Relaxed structures: NaN3

Films of NaN3 with (100) faces were cut to different thicknesses. Each has the bulk's composition, and bare surfaces. The in-plane lattice was held at the bulk's, and all atoms relaxed.

NaN3 (C2/m), relaxed in PBEsol (Quantum ESPRESSO):
{"group": "C2/m", "cell": {"a": 6.245, "b": 3.666, "c": 5.353, "beta": 108.72}, "sites": [["N", "2d", 0, 0.5, 0.5], ["N", "4i", 0.0944, 0.5, 0.7299], ["Na", "2a", 0, 0, 0]]}

The (100) surface of NaN3 (C2/m), 8.9 Å film, relaxed in PBEsol (Quantum ESPRESSO):
12
Lattice="5.3552 0 0 0 3.666 0 0 0 20.0145" pbc="T T F"
N 4.717 0 6.671
N 3.606 0 7.059
Na 0.895 1.833 7.128
N 2.484 0 7.447
N 0.438 1.833 9.557
Na 2.024 0 10.007
N 4.702 1.833 10.007
N 3.61 1.833 10.458
N 1.564 0 12.567
Na 3.153 1.833 12.887
N 0.442 0 12.956
N 4.686 0 13.344

The (100) surface of NaN3 (C2/m), 11.8 Å film, relaxed in PBEsol (Quantum ESPRESSO):
16
Lattice="5.3552 0 0 0 3.666 0 0 0 22.9668" pbc="T T F"
N 4.715 0 6.64
N 3.61 0 7.046
Na 0.892 1.833 7.12
N 2.494 0 7.452
N 0.407 1.833 9.529
Na 2.021 0 9.985
N 4.692 1.833 10.031
N 3.622 1.833 10.532
N 1.437 0 12.435
N 0.367 0 12.936
Na 3.039 1.833 12.982
N 4.653 0 13.437
N 2.565 1.833 15.515
Na 4.167 0 15.847
N 1.449 1.833 15.921
N 0.345 1.833 16.327

The (100) surface of NaN3 (C2/m), 14.8 Å film, relaxed in PBEsol (Quantum ESPRESSO):
20
Lattice="5.3552 0 0 0 3.666 0 0 0 25.9192" pbc="T T F"
N 4.708 0 6.63
N 3.605 0 7.038
Na 0.887 1.833 7.11
N 2.49 0 7.447
N 0.399 1.833 9.516
Na 2.012 0 9.98
N 4.689 1.833 10.025
N 3.622 1.833 10.533
N 1.409 0 12.418
N 0.358 0 12.96
Na 3.036 1.833 12.96
N 4.663 0 13.501
N 2.449 1.833 15.386
Na 4.06 0 15.939
N 1.382 1.833 15.894
N 0.317 1.833 16.403
N 3.582 0 18.472
Na 5.185 1.833 18.809
N 2.467 0 18.881
N 1.363 0 19.289

The (100) surface of NaN3 (C2/m), 17.7 Å film, relaxed in PBEsol (Quantum ESPRESSO):
24
Lattice="5.3552 0 0 0 3.666 0 0 0 28.8716" pbc="T T F"
N 4.712 0 6.625
N 3.608 0 7.033
Na 0.89 1.833 7.105
N 2.493 0 7.441
N 0.4 1.833 9.511
Na 2.014 0 9.973
N 4.691 1.833 10.021
N 3.625 1.833 10.531
N 1.403 0 12.406
N 0.356 0 12.954
Na 3.028 1.833 12.957
N 4.664 0 13.502
N 2.42 1.833 15.37
Na 4.056 0 15.915
N 1.372 1.833 15.918
N 0.326 1.833 16.466
N 3.459 0 18.341
N 2.393 0 18.85
Na 5.069 1.833 18.899
N 1.328 0 19.361
N 4.591 1.833 21.43
Na 0.838 0 21.766
N 3.475 1.833 21.839
N 2.372 1.833 22.247
